Trigonal Mg8Ag6Sn from first principles

The starting structure is a calculated one from the Alexandria database (agm003697286).

r2SCAN: meta-GGA DFT (our DFT code), gave the structure
PBEsol: plane-wave DFT (our DFT code), relaxed for itself
MACE-MPA-0: machine-learned potential, relaxed for itself

Computing times, on virtual CPUs of a shared AMD EPYC server
Method | k-points | One run
r2SCAN (our DFT code) | 5×5×5 | 1.8 min on 1 CPU
r2SCAN (VASP) | 5×5×5 | not given
PBEsol (our DFT code) | 5×5×5 | 54 s on 1 CPU
r2SCAN (our DFT code, second run) | 5×5×5 | 72 s on 1 CPU
HSE06 (our DFT code) | 5×5×5 | 60 s on 8 CPUs
MACE-MPA-0 | n/a | under 1 s on 1 CPU
One run is the wall time to compute the 15-atom cell from scratch, at fixed geometry with those k-points, plus any analysis of its bands, orbitals and charges, which differs between methods.

The density of states is a broadened average over interpolated bands, and can be 20% or more from the value at the Fermi level itself.

data_Mg8Ag6Sn
_symmetry_space_group_name_H-M 'R-3'
_symmetry_Int_Tables_number 148
_cell_length_a 8.027
_cell_length_b 8.027
_cell_length_c 16.917
_cell_angle_alpha 90
_cell_angle_beta 90
_cell_angle_gamma 120
loop_
_atom_site_label
_atom_site_fract_x
_atom_site_fract_y
_atom_site_fract_z
Mg1 0 0 0.3328
Mg2 0.0021 0.3311 0.1167
Ag1 0.0064 0.3324 0.2823
Sn1 0 0 0

At 0 K, PBEsol finds no imaginary vibration at the zone centre.

Property | r2SCAN | PBEsol | MACE-MPA-0
Formation energy (eV/atom) | −0.107 | −0.147 | −0.139
Volume per atom (Å³) | 20.98 | 20.63 | 21.65
Bulk modulus (GPa) | n/a | 59 | 48
Density of states within 0.4 eV of E_F (states/eV per atom) | 0.33 | 0.34 | n/a
Shear modulus (GPa) | n/a | 25 | 21
Debye temperature from elasticity (K) | n/a | 266 | 248
Highest phonon at Γ (cm⁻¹) | n/a | 274 | 244

It has no band gap in r2SCAN. It has none in HSE06 either.